Relaxed structures: FeI2

One point defect at a time was put into FeI2: I vacancy; Fe interstitial. The perfect cell has 24 atoms. Its lattice was held, and the atoms relaxed.

A neutral I vacancy in FeI2 (P-3m1), 24-atom cell, spin-polarized, relaxed in rev-vdW-DF2 (VASP):
{"group": "P3m1", "cell": {"a": 7.917, "c": 13.26}, "sites": [["Fe", "1c", "2/3", "1/3", 0.4931], ["Fe", "1c", "2/3", "1/3", 0.9978], ["Fe", "3d", 0.1593, 0.3186, 0.4997], ["Fe", "3d", 0.2238, 0.4476, 0.9943], ["I", "1a", 0, 0, 0.6282], ["I", "1b", "1/3", "2/3", 0.3841], ["I", "1b", "1/3", "2/3", 0.8316], ["I", "3d", 0.0025, 0.5013, 0.1314], ["I", "3d", 0.3229, 0.1614, 0.8986], ["I", "3d", 0.3295, 0.1647, 0.3737], ["I", "3d", 0.503, 0.006, 0.6167]]}

A neutral Fe interstitial in FeI2 (P-3m1), 24-atom cell, spin-polarized, relaxed in rev-vdW-DF2 (VASP):
25
Lattice="3.9583 -6.856 0 3.9583 6.856 0 0 0 13.2601" pbc="T T T"
Fe 5.908 -3.411 0.016
Fe 7.831 0.05 0.016
Fe 3.904 0.131 0.009
Fe 5.797 3.409 0.009
I 3.876 -4.536 1.613
I 1.909 -1.102 1.603
I 5.866 -1.089 1.613
I 3.879 2.331 1.683
I 4.019 -2.321 4.865
I 1.888 1.26 5.002
I 3.811 4.591 5.002
I 5.87 1.182 5.056
Fe 2.01 -1.161 5.925
Fe 1.972 -3.408 6.68
Fe 3.937 -0.004 6.68
Fe 7.756 0.093 6.749
Fe 5.725 -3.305 6.751
I 3.849 2.349 8.204
I 3.863 -4.505 8.324
I 5.833 -1.093 8.324
I 1.854 -1.07 8.464
I 5.861 1.187 11.623
I 3.875 -2.237 11.713
I 1.904 1.195 11.652
I 3.875 4.609 11.652
